Computed properties of CsRbAg2S2 (P4mm)

CsRbAg2S2 was derived from CsRbLi2Se2 (P4mm) by replacing Se by S, then replacing Li by Ag.

HSE06: hybrid DFT (our DFT code), gave the structure
r2SCAN: meta-GGA DFT (our DFT code), relaxed for itself
PET-MAD-S 1.6: machine-learned potential, relaxed for itself

Computing times, on virtual CPUs of a shared AMD EPYC server
Method | k-points | One run
HSE06 (our DFT code) | 6×6×4 | 70 s on 2 CPUs
HSE06 (VASP) | 4×4×2 | not given
r2SCAN (our DFT code) | 6×6×4 | 38 s on 1 CPU
r2SCAN+D4 (VASP) | 6×6×4 | not given
PET-MAD-S 1.6 | n/a | under 1 s on 1 CPU
One run is the wall time to compute the 6-atom cell from scratch, at fixed geometry with those k-points, plus any analysis of its bands, orbitals and charges, which differs between methods. Semilocal runs correct the energies, forces and stresses of HSE06 (VASP) for a coarse k-mesh, and a single run's time leaves them out.

The formation energy's elemental references include the S8 molecule.

{"space_group": "P4mm (No. 99)", "abc_angstrom": [4.509, 4.509, 8.096], "angles": [90, 90, 90], "sites": [["Ag", "2c", 0, 0.5, 0.6503], ["S", "1a", 0, 0, 0.4568], ["S", "1b", 0.5, 0.5, 0.8339], ["Rb", "1b", 0.5, 0.5, 0.3252], ["Cs", "1a", 0, 0, 0.9995]]}

Band gap (eV): HSE06 gives 1.69, r2SCAN gives 1.21
Formation energy (eV/atom): HSE06 gives −0.679, r2SCAN gives −0.751, PET-MAD-S 1.6 gives −0.760
Volume per atom (Å³): HSE06 gives 27.43, r2SCAN gives 27.02, PET-MAD-S 1.6 gives 26.92
Bulk modulus (GPa): PET-MAD-S 1.6 gives 24
Harmonic-mean electron mass (m_e): r2SCAN gives 0.249
Shear modulus (GPa): PET-MAD-S 1.6 gives 12

In HSE06 the gap is nearly direct; the valence edge is mainly S p and Ag d; the conduction edge is mainly Ag s and S s. All-electron LDA in the program Elk disagrees on the band gap, giving 0.50 eV. vdW-DF2 typically makes a semiconductor's gap 1.0 eV too narrow. VdW-DF2 in the program VASP disagrees on the band gap, giving 0.58 eV. Hartree-Fock in the program VASP has no result, as it failed a test of convergence.

At 0 K, HSE06 finds no imaginary vibration at the zone centre.